Relaxed structures: ScCdAlO4

In ScCdAlO4, a fraction x of the Sc atoms was replaced by In. Every composition used one cell of 14 atoms with 2 of these sites, and the atoms and the lattice relaxed.

ScCdAlO4 (R3m), relaxed in PBE:
{"group": "R3m", "cell": {"a": 3.315, "c": 26.725}, "sites": [["Al", "3a", 0, 0, 0.2173], ["Cd", "3a", 0, 0, 0.7759], ["O", "3a", 0, 0, 0.1481], ["O", "3a", 0, 0, 0.2877], ["O", "3a", 0, 0, 0.6952], ["O", "3a", 0, 0, 0.8874], ["Sc", "3a", 0, 0, 0.9885]]}

InCdAlO4 (R3m), relaxed in PBE:
{"group": "R3m", "cell": {"a": 3.358, "c": 27.214}, "sites": [["Al", "3a", 0, 0, 0.7842], ["Cd", "3a", 0, 0, 0.2218], ["In", "3a", 0, 0, 0.0096], ["O", "3a", 0, 0, 0.1158], ["O", "3a", 0, 0, 0.302], ["O", "3a", 0, 0, 0.7143], ["O", "3a", 0, 0, 0.8525]]}
